Magnetic moments of Sc2MnO4 (P4/ncc)

The starting structure is that of Bi2CuO4 (P4/ncc), with Cu replaced by Mn, and Bi replaced by Sc.

Method
VASP relaxed the atoms and the lattice in PBE+U, with PBE PAW potentials (O, Sc_sv, Mn_pv), a 520 eV cutoff, Gaussian smearing of 0.05 eV, U = 3.9 eV on Mn d and 3×3×4 k-points along the computed cell's own vectors. r2SCAN was run once at that geometry, with no U, from the same starting spins. The spins are collinear and spin–orbit coupling is left out, so no moment has an orbital part. An atom's moment is the part within a sphere round it, so the atoms' moments needn't add up to the cell's. In a test, such moments on V to Ni lay typically 0.2 to 0.4 μB from measured ordered moments. In a test, a search of spin orders like the one below ended with antiparallel spins for three in four known antiferromagnets, and with parallel ones for seven in eight ferromagnets.

Computing times, on virtual CPUs of a shared server
Method | k-points | Work | Runs | Total CPU time
PBE+U (VASP) | 3×3×4 | 1 cell of 28 atoms, relaxed | 5 | 7.1 h
r2SCAN (VASP) | 3×3×4 | 1 cell of 28 atoms, fixed geometry | 1 | 46 min
A total includes any relaxation, mostly from another method's geometry, and further runs for band edges, spin states, other properties or references, whose cells and meshes can differ.

In a metal, r2SCAN tends to overstate moments. The PBE+U formation energy is against the pure elements, each relaxed by the same method but with no U on Mn. It includes the fitted corrections of Wang et al. (2021) that the Materials Project uses: −0.687 eV for each O and −1.668 eV for each Mn. In a test on known compounds, such values lay typically 0.05 eV per atom from measured enthalpies, and over 0.18 in one case of ten. It doesn't show whether the crystal is stable against other compounds.

Results
Net spin moment of the 28-atom cell: PBE+U gives 15.00 μB, r2SCAN gives 15.00 μB
Formation energy: PBE+U gives −3.131 eV/atom
Volume: PBE+U gives 11.74 Å³ per atom

In PBE+U the state given has parallel spins, and no gap or one of under 0.1 eV. Its spins started with sizes of 5 μB on Mn. The crystal was first relaxed from a start with parallel spins, and two other patterns of signs were then tried at that geometry. The first state is the one given. The nearest other had antiparallel spins that cancel, and lay 29 meV per atom of Mn above it. An order that wasn't tried may lie lower. The relaxation kept the symmetry of the atoms and their starting spins. Any distortions of under 0.02 Å were then averaged out.

Structure
The crystal is tetragonal, P4/ncc (No. 130, origin choice 1), with a = 7.590 Å, c = 5.705 Å. These and the sites are of the conventional cell, and the computed one has 28 atoms.

Element | Site | Position | Spin moment in PBE+U (μB) | Spin moment in r2SCAN (μB)
O | 16g | 0.0722, 0.2514, 0.0809 | −0.01 | 0.02
Sc | 8f | 0.3210, 0.3210, 1/4 | 0.02 | 0.03
Mn | 4c | 0, 1/2, 0.0554 | 3.64 | 3.48